Computed properties of V4ZnAsN2 (P-6m2)

This crystal was derived from Ti4ZnAsN2 (P-6m2) by replacing Ti by V.

We optimised the atoms and lattice with plane-wave r2SCAN, keeping the symmetry. For comparison we relaxed it with the hybrid HSE06 and PBEsol.

Computing times, on virtual CPUs of a shared AMD EPYC server
Method | k-points | One run
r2SCAN | 14×14×3 | 56 s on 1 CPU
PBEsol | 14×14×3 | 30 s on 1 CPU
r2SCAN+SOC | 14×14×3 | 98 s on 1 CPU
HSE06 | 11×11×3 | 43 s on 4 CPUs
PBEsol+DMFT (w2dynamics) | 20×20×4 | not given
One run is the wall time to compute the 8-atom cell from scratch, at fixed geometry with those k-points, plus any analysis of its bands, orbitals and charges, which differs between methods. DMFT's k-points and times are for primitive cells, which can have fewer atoms, and one run covers its bands and all the iterations of its loop.

The resistivity is only the part that phonons cause in a perfect, ordered crystal, by the Boltzmann equation with harmonic phonons and no thermal expansion. In tests, half of 74 compounds measured 1.1 to 2 times r2SCAN's value, or 1.2 to 2.1 times PBEsol's, in part from their defects. A quarter measured more, carbides often several times as much, and a few about a third less than was computed. With a mean free path under about 3 nm a real metal's resistivity begins to saturate. That is left out, and may be why PBEsol puts titanium's and vanadium's about 25% high. Vanadium's is 60% high in r2SCAN, which makes its coupling too strong. The mean over directions is the inverse of the mean conductivity, and is near a polycrystal's value. HSE06 tends to make a metal's bands too wide and its moments too large, so a GGA is often nearer to measurement.

Method | Formation energy (eV/atom) | Volume per atom (Å³) | Resistivity from phonons at 300 K (mean over directions), in μΩ cm | Bulk modulus (GPa)
r2SCAN | −0.769 | 11.59 | 63.8 | n/a
HSE06 | −0.734 | 11.43 | n/a | n/a
PBEsol | −0.814 | 11.37 | 54.1 | 196

It has no band gap in r2SCAN, and the states at the Fermi level are mainly V d. It has none in HSE06 either. Dynamical mean-field theory (PBEsol+DMFT in w2dynamics; U = 5.8 eV and J = 0.64 eV on V d; a static U of 2 eV on As p and 6 eV on N p) describes the paramagnet at 600 K. Such results depend on U and J, and some true Mott insulators stay metals. The paramagnet is a Fermi liquid. It has a mass enhancement of 1.3 and no large unscreened d moment.

At 0 K, r2SCAN finds no imaginary vibration in a supercell of 400 atoms.

The crystal is hexagonal, P-6m2 (No. 187), with a = 2.973 Å, c = 12.118 Å. Its sites are N 2h (1/3, 2/3, 0.2572); V 2i (2/3, 1/3, 0.3469), 2g (0, 0, 0.1751); Zn 1e (2/3, 1/3, 0); As 1b (0, 0, 1/2).